Relaxed structures: TiRu2Al

One point defect at a time was put into TiRu2Al: Ru-on-Al antisite; Ru vacancy. The perfect cell has 32 atoms. Its lattice was held, and the atoms relaxed.

A neutral Ru-on-Al antisite in TiRu2Al (P4/mmm), 32-atom cell, relaxed in PBEsol:
{"group": "I4/mmm", "cell": {"a": 8.54, "c": 11.995}, "sites": [["Al", "2a", 0, 0, 0], ["Al", "4c", 0, 0.5, 0], ["Al", "8h", 0.2491, 0.2491, 0], ["Ru", "2b", 0, 0, 0.5], ["Ru", "16n", 0, 0.2489, 0.3762], ["Ru", "16n", 0, 0.2521, 0.1251], ["Ti", "4d", 0, 0.5, 0.25], ["Ti", "4e", 0, 0, 0.2458], ["Ti", "8f", 0.25, 0.25, 0.25]]}

A neutral Ru vacancy in TiRu2Al (P4/mmm), 32-atom cell, relaxed in PBEsol:
{"group": "I4mm", "cell": {"a": 8.54, "c": 11.995}, "sites": [["Al", "8d", 0, 0.2484, 0.7511], ["Al", "8d", 0, 0.2507, 0.2493], ["Ru", "2a", 0, 0, 0.1258], ["Ru", "2a", 0, 0, 0.3772], ["Ru", "2a", 0, 0, 0.6262], ["Ru", "4b", 0, 0.5, 0.1235], ["Ru", "4b", 0, 0.5, 0.3731], ["Ru", "8c", 0.2492, 0.2492, 0.6268], ["Ru", "8c", 0.25, 0.25, 0.8741], ["Ti", "8d", 0, 0.2471, 0.9984], ["Ti", "8d", 0, 0.2512, 0.5012]]}
